Crystal record: NiCuSn2 (P21/m)

The starting structure is a calculated one from the Alexandria database (agm003629164).

How was it computed?
The geometry is from PBEsol (420 eV cutoff) under symmetry constraints. Values from the hybrid HSE06, the machine-learned potential PET-OMat-S and r2SCAN follow a separate relaxation.

Computing times, on virtual CPUs of a shared Intel Xeon server
Method | k-points | One run
PBEsol | 8×10×6 | 2.5 min on 1 CPU
r2SCAN | 8×10×6 | 2.7 min on 1 CPU
HSE12s | 7×8×5 | 98 s on 8 CPUs
HSE06 | 7×8×5 | 93 s on 8 CPUs
PET-OMat-S | n/a | under 1 s on 1 CPU
PBEsol+DMFT (w2dynamics) | 8×8×6 | not given
One run is the wall time to compute the 8-atom cell from scratch, at fixed geometry with those k-points, plus any analysis of its bands, orbitals and charges, which differs between methods. DMFT's k-points and times are for primitive cells, which can have fewer atoms, and one run covers its bands and all the iterations of its loop.

The properties listed below are for a state with no moment on Ni. HSE06 tends to make a metal's bands too wide and its moments too large, so a GGA is often nearer to measurement. The density of states is a broadened average over interpolated bands, and can be 20% or more from the value at the Fermi level itself.

Where are the atoms?
Monoclinic, P21/m (No. 11), with a = 5.071 Å, b = 3.987 Å, c = 7.091 Å, β = 110.6°
Ni 2e (0.145, 3/4, 0.292)
Cu 2e (0.830, 1/4, 0.215)
Sn 2e (0.295, 1/4, 0.567), 2e (0.271, 1/4, 0.075)

What does the calculation predict?
Property | Method and value
Formation energy (eV/atom) | PBEsol gives −0.135, HSE06 gives −0.094, PET-OMat-S gives −0.083, r2SCAN gives −0.015
Volume per atom (Å³) | PBEsol gives 16.77, HSE06 gives 17.11, PET-OMat-S gives 17.60, r2SCAN gives 17.06
Bulk modulus (GPa) | PET-OMat-S gives 89
Density of states at E_F (states/eV per atom) | PBEsol gives 0.37, HSE06 gives 0.27, r2SCAN gives 0.36
Highest phonon at Γ (cm⁻¹) | PBEsol gives 216, PET-OMat-S gives 209

It has no band gap in PBEsol, and the states at the Fermi level are mainly Sn p and Ni d. It has none in HSE12s or HSE06 either. Dynamical mean-field theory (PBEsol+DMFT in w2dynamics; U = 8.5 eV and J = 0.93 eV on Ni d) describes the paramagnet at 600 K. Such results depend on U and J. The paramagnet is a Fermi liquid. It has a mass enhancement of 1.1 and no large unscreened d moment.

What is known of its stability?
At 0 K, PBEsol finds no imaginary vibration at the zone centre.